Hexagonal La3NiAl3Ge2 from first principles

This crystal was built from Y3NiAl3Ge2 (P-62m) by replacing Y by La.

The geometry is from PBEsol (VASP, 500 eV cutoff) under symmetry constraints. Values from the machine-learned potential MACE-MPA-0 and LDA (Quantum ESPRESSO) follow a separate relaxation.

Computing times, on virtual CPUs of a shared Intel Xeon server
Method | k-points | One run
PBEsol (VASP) | 6×6×8 | not given
LDA (Quantum ESPRESSO) | 6×6×8 | 2.9 min on 8 CPUs
r2SCAN (VASP) | 6×6×8 | not given
r2SCAN-L (VASP) | 6×6×8 | not given
MACE-MPA-0 | n/a | under 1 s on 1 CPU
PBEsol+DMFT (w2dynamics) | 8×6×6 | not given
One run is the wall time to compute the 9-atom cell from scratch, at fixed geometry with those k-points, plus any analysis of its bands, orbitals and charges, which differs between methods. DMFT's k-points and times are for primitive cells, which can have fewer atoms, and one run covers its bands and all the iterations of its loop.

The properties listed below are for a state with no moment on Ni. Optical values are for the mean permittivity over polarisations, from direct transitions, broadened by 0.1 eV or more, and lack excitons, local fields and phonons. They have a k-mesh of their own (8×8×12), which can leave them a few per cent off. Free electrons have Gaussian fillings of 0.2 eV here, and an assumed damping of 0.1 eV. In tests on known metals, the reflectance of orange or red light was typically 5 points off, but up to 30 in coloured ones such as copper and gold. In tests on known crystals, the index and extinction at 193 nm were typically 0.1 off, and at times 0.6. The density of states is a broadened average over interpolated bands, and can be 20% or more from the value at the Fermi level itself.

{"space_group": "P-62m (No. 189)", "abc_angstrom": [7.179, 7.179, 4.333], "angles": [90, 90, 120], "sites": [["Al", "3g", 0, 0.7781, 0.5], ["Ni", "1a", 0, 0, 0], ["Ge", "2d", 0.3333, 0.6667, 0.5], ["La", "3f", 0, 0.402, 0]]}

Property | Method and value
Formation energy (eV/atom) | PBEsol gives −0.685, MACE-MPA-0 gives −0.682, LDA gives −0.681
Volume per atom (Å³) | PBEsol gives 21.49, MACE-MPA-0 gives 22.13, LDA gives 20.96
Reflectance at 589 nm (%) | PBEsol gives 57.4
Refractive index at 589 nm | PBEsol gives 3.79
Extinction coefficient at 193 nm | PBEsol gives 2.19
Bulk modulus (GPa) | MACE-MPA-0 gives 68
Density of states at E_F (states/eV per atom) | PBEsol gives 0.56, LDA gives 0.55

It has no band gap in PBEsol, and the states at the Fermi level are mainly La d and Ni d. LDA in the program GPAW has no result, as it didn't converge within the allowed steps. Dynamical mean-field theory (PBEsol+DMFT in w2dynamics; U = 8.5 eV and J = 0.93 eV on Ni d; no 4f states) describes the paramagnet at 600 K. Such results depend on U and J. The paramagnet is a Fermi liquid. It has a mass enhancement of 1.1 and no large unscreened d moment.

At 0 K, MACE-MPA-0 finds no imaginary vibration in a supercell of 18 atoms.